Relaxed structures: MnTe

Hydrostatic pressure was applied to MnTe. The atoms and the lattice relaxed at each pressure.

MnTe (P63/mmc), at 2 GPa, spin-polarized, relaxed in PBEsol (GPAW):
{"group": "P6_3/mmc", "cell": {"a": 3.903, "c": 6.078}, "sites": [["Mn", "2a", 0, 0, 0], ["Te", "2c", "1/3", "2/3", 0.25]]}

MnTe (P63/mmc), at 4 GPa, spin-polarized, relaxed in PBEsol (GPAW):
{"group": "P6_3/mmc", "cell": {"a": 3.838, "c": 5.97}, "sites": [["Mn", "2a", 0, 0, 0], ["Te", "2c", "1/3", "2/3", 0.25]]}

MnTe (P63/mmc), at 6 GPa, spin-polarized, relaxed in PBEsol (GPAW):
{"group": "P6_3/mmc", "cell": {"a": 3.786, "c": 5.894}, "sites": [["Mn", "2a", 0, 0, 0], ["Te", "2c", "1/3", "2/3", 0.25]]}
